Relaxed structures: Rb2SnCl6

In Rb2SnCl6, a fraction x of the Rb atoms was replaced by K. Every composition used one cell of 9 atoms with 2 of these sites, and the atoms and the lattice relaxed.

Rb2SnCl6 (P-3m1), relaxed in HSE06 (our DFT code):
{"group": "P-3m1", "cell": {"a": 7.2, "c": 6.296}, "sites": [["Cl", "6i", 0.1615, 0.323, 0.2201], ["Rb", "2d", "1/3", "2/3", 0.7759], ["Sn", "1a", 0, 0, 0]]}

Rb2SnCl6 (P-3m1), relaxed in SOGGA (VASP):
{"group": "P-3m1", "cell": {"a": 7.035, "c": 6.033}, "sites": [["Cl", "6i", 0.1654, 0.3309, 0.2282], ["Rb", "2d", "1/3", "2/3", 0.7679], ["Sn", "1a", 0, 0, 0]]}

Rb2SnCl6 (P-3m1), relaxed in r2SCAN+rVV10 (our DFT code):
{"group": "P-3m1", "cell": {"a": 7.024, "c": 5.854}, "sites": [["Cl", "6i", 0.1663, 0.3327, 0.2344], ["Rb", "2d", "1/3", "2/3", 0.7478], ["Sn", "1a", 0, 0, 0]]}

Rb2SnCl6 (P-3m1), relaxed in LDA (CP2K):
{"group": "P-3m1", "cell": {"a": 6.879, "c": 5.708}, "sites": [["Cl", "6i", 0.1693, 0.3387, 0.2379], ["Rb", "2d", "1/3", "2/3", 0.7532], ["Sn", "1a", 0, 0, 0]]}

KRbSnCl6 (P3m1), unstable to distortion according to a learned potential, relaxed in PBEsol (our DFT code):
{"group": "P3m1", "cell": {"a": 7.017, "c": 6.068}, "sites": [["Cl", "3d", 0.1664, 0.3327, 0.2326], ["Cl", "3d", 0.3319, 0.1659, 0.7773], ["K", "1c", "2/3", "1/3", 0.1989], ["Rb", "1b", "1/3", "2/3", 0.765], ["Sn", "1a", 0, 0, 0.0063]]}

KRbSnCl6 (P3m1), unstable to distortion according to a learned potential, relaxed in r2SCAN (our DFT code):
{"group": "P3m1", "cell": {"a": 7.068, "c": 6.013}, "sites": [["Cl", "3d", 0.1653, 0.3305, 0.2346], ["Cl", "3d", 0.3303, 0.1651, 0.7757], ["K", "1c", "2/3", "1/3", 0.2117], ["Rb", "1b", "1/3", "2/3", 0.7515], ["Sn", "1a", 0, 0, 0.0059]]}

KRbSnCl6 (P3m1), unstable to distortion according to a learned potential, relaxed in SOGGA (VASP):
{"group": "P3m1", "cell": {"a": 6.994, "c": 6.047}, "sites": [["Cl", "3d", 0.1663, 0.3327, 0.2325], ["Cl", "3d", 0.332, 0.166, 0.7767], ["K", "1c", "2/3", "1/3", 0.2007], ["Rb", "1b", "1/3", "2/3", 0.7661], ["Sn", "1a", 0, 0, 0.0057]]}

KRbSnCl6 (P3m1), unstable to distortion according to a learned potential, relaxed in r2SCAN+rVV10 (our DFT code):
{"group": "P3m1", "cell": {"a": 6.982, "c": 5.828}, "sites": [["Cl", "3d", 0.167, 0.334, 0.2384], ["Cl", "3d", 0.3349, 0.1675, 0.7682], ["K", "1c", "2/3", "1/3", 0.2299], ["Rb", "1b", "1/3", "2/3", 0.7472], ["Sn", "1a", 0, 0, 0.003]]}

KRbSnCl6 (P3m1), unstable to distortion according to a learned potential, relaxed in LDA (CP2K):
{"group": "P3m1", "cell": {"a": 6.843, "c": 5.679}, "sites": [["Cl", "3d", 0.1699, 0.3399, 0.242], ["Cl", "3d", 0.3407, 0.1703, 0.7646], ["K", "1c", "2/3", "1/3", 0.2241], ["Rb", "1b", "1/3", "2/3", 0.7527], ["Sn", "1a", 0, 0, 0.0032]]}

K2SnCl6 (P-3m1), unstable to distortion according to a learned potential, relaxed in PBEsol (our DFT code):
{"group": "P-3m1", "cell": {"a": 6.977, "c": 6.063}, "sites": [["Cl", "6i", 0.1669, 0.3338, 0.2278], ["K", "2d", "1/3", "2/3", 0.7979], ["Sn", "1a", 0, 0, 0]]}

K2SnCl6 (P-3m1), unstable to distortion according to a learned potential, relaxed in r2SCAN (our DFT code):
{"group": "P-3m1", "cell": {"a": 7.019, "c": 5.976}, "sites": [["Cl", "6i", 0.1662, 0.3325, 0.2306], ["K", "2d", "1/3", "2/3", 0.7813], ["Sn", "1a", 0, 0, 0]]}

K2SnCl6 (P-3m1), unstable to distortion according to a learned potential, relaxed in SOGGA (VASP):
{"group": "P-3m1", "cell": {"a": 6.955, "c": 6.029}, "sites": [["Cl", "6i", 0.1669, 0.3339, 0.2285], ["K", "2d", "1/3", "2/3", 0.7953], ["Sn", "1a", 0, 0, 0]]}

K2SnCl6 (P-3m1), unstable to distortion according to a learned potential, relaxed in r2SCAN+rVV10 (our DFT code):
{"group": "P-3m1", "cell": {"a": 6.938, "c": 5.776}, "sites": [["Cl", "6i", 0.1683, 0.3366, 0.2365], ["K", "2d", "1/3", "2/3", 0.7651], ["Sn", "1a", 0, 0, 0]]}

K2SnCl6 (P-3m1), unstable to distortion according to a learned potential, relaxed in LDA (CP2K) (doubtful: it relaxed to a cell whose proportions differ from the given one's by over 8%):
{"group": "P-3m1", "cell": {"a": 6.803, "c": 5.622}, "sites": [["Cl", "6i", 0.1712, 0.3424, 0.2403], ["K", "2d", "1/3", "2/3", 0.7708], ["Sn", "1a", 0, 0, 0]]}
